Relaxed structures: Al3BN4

In Al3BN4, every Al atom was replaced by Sc or In. Each began in the structure of Al3BN4, and the atoms and the lattice relaxed within its symmetry.

Al3BN4 (P3m1), unstable to distortion according to a learned potential, relaxed in LDA (Quantum ESPRESSO):
{"group": "P3m1", "cell": {"a": 2.971, "c": 9.614}, "sites": [["Al", "1b", "1/3", "2/3", 0.9991], ["Al", "1c", "2/3", "1/3", 0.2625], ["Al", "1c", "2/3", "1/3", 0.7354], ["B", "1b", "1/3", "2/3", 0.5122], ["N", "1b", "1/3", "2/3", 0.1932], ["N", "1b", "1/3", "2/3", 0.669], ["N", "1c", "2/3", "1/3", 0.4591], ["N", "1c", "2/3", "1/3", 0.9296]]}

Al3BN4 (P3m1), unstable to distortion according to a learned potential, relaxed in PBEsol (GPAW):
{"group": "P3m1", "cell": {"a": 2.999, "c": 9.693}, "sites": [["Al", "1b", "1/3", "2/3", 0.999], ["Al", "1c", "2/3", "1/3", 0.2627], ["Al", "1c", "2/3", "1/3", 0.7349], ["B", "1b", "1/3", "2/3", 0.5126], ["N", "1b", "1/3", "2/3", 0.1933], ["N", "1b", "1/3", "2/3", 0.6687], ["N", "1c", "2/3", "1/3", 0.4595], ["N", "1c", "2/3", "1/3", 0.9293]]}

Al3BN4 (P3m1), unstable to distortion according to a learned potential, relaxed in LAK (VASP):
{"group": "P3m1", "cell": {"a": 3.003, "c": 9.666}, "sites": [["Al", "1b", "1/3", "2/3", 0.9986], ["Al", "1c", "2/3", "1/3", 0.2612], ["Al", "1c", "2/3", "1/3", 0.7352], ["B", "1b", "1/3", "2/3", 0.5132], ["N", "1b", "1/3", "2/3", 0.1932], ["N", "1b", "1/3", "2/3", 0.6706], ["N", "1c", "2/3", "1/3", 0.458], ["N", "1c", "2/3", "1/3", 0.93]]}

Sc3BN4 (P3m1), unstable to distortion according to a learned potential, relaxed in LDA (Quantum ESPRESSO):
{"group": "P3m1", "cell": {"a": 3.327, "c": 9.989}, "sites": [["B", "1b", "1/3", "2/3", 0.5209], ["N", "1b", "1/3", "2/3", 0.1984], ["N", "1b", "1/3", "2/3", 0.6633], ["N", "1c", "2/3", "1/3", 0.4772], ["N", "1c", "2/3", "1/3", 0.9245], ["Sc", "1b", "1/3", "2/3", 0.9916], ["Sc", "1c", "2/3", "1/3", 0.2678], ["Sc", "1c", "2/3", "1/3", 0.7164]]}

Sc3BN4 (P3m1), unstable to distortion according to a learned potential, relaxed in LAK (VASP):
{"group": "P3m1", "cell": {"a": 3.427, "c": 10.207}, "sites": [["B", "1b", "1/3", "2/3", 0.5244], ["N", "1b", "1/3", "2/3", 0.1983], ["N", "1b", "1/3", "2/3", 0.6636], ["N", "1c", "2/3", "1/3", 0.4776], ["N", "1c", "2/3", "1/3", 0.923], ["Sc", "1b", "1/3", "2/3", 0.9908], ["Sc", "1c", "2/3", "1/3", 0.268], ["Sc", "1c", "2/3", "1/3", 0.7144]]}

Sc3BN4 (P3m1), unstable to distortion according to a learned potential, relaxed in PBE (CP2K):
{"group": "P3m1", "cell": {"a": 3.398, "c": 10.157}, "sites": [["B", "1b", "1/3", "2/3", 0.5228], ["N", "1b", "1/3", "2/3", 0.1983], ["N", "1b", "1/3", "2/3", 0.6638], ["N", "1c", "2/3", "1/3", 0.4769], ["N", "1c", "2/3", "1/3", 0.924], ["Sc", "1b", "1/3", "2/3", 0.9912], ["Sc", "1c", "2/3", "1/3", 0.2676], ["Sc", "1c", "2/3", "1/3", 0.7155]]}

In3BN4 (P3m1), unstable to distortion according to a learned potential, relaxed in LDA (Quantum ESPRESSO):
{"group": "P3m1", "cell": {"a": 3.289, "c": 10.859}, "sites": [["B", "1b", "1/3", "2/3", 0.5174], ["In", "1b", "1/3", "2/3", 0.0022], ["In", "1c", "2/3", "1/3", 0.2753], ["In", "1c", "2/3", "1/3", 0.7293], ["N", "1b", "1/3", "2/3", 0.1938], ["N", "1b", "1/3", "2/3", 0.6511], ["N", "1c", "2/3", "1/3", 0.47], ["N", "1c", "2/3", "1/3", 0.9208]]}

In3BN4 (P3m1), unstable to distortion according to a learned potential, relaxed in PBE (CP2K):
{"group": "P3m1", "cell": {"a": 3.397, "c": 11.071}, "sites": [["B", "1b", "1/3", "2/3", 0.519], ["In", "1b", "1/3", "2/3", 0.0011], ["In", "1c", "2/3", "1/3", 0.275], ["In", "1c", "2/3", "1/3", 0.7275], ["N", "1b", "1/3", "2/3", 0.1945], ["N", "1b", "1/3", "2/3", 0.6512], ["N", "1c", "2/3", "1/3", 0.4709], ["N", "1c", "2/3", "1/3", 0.9208]]}
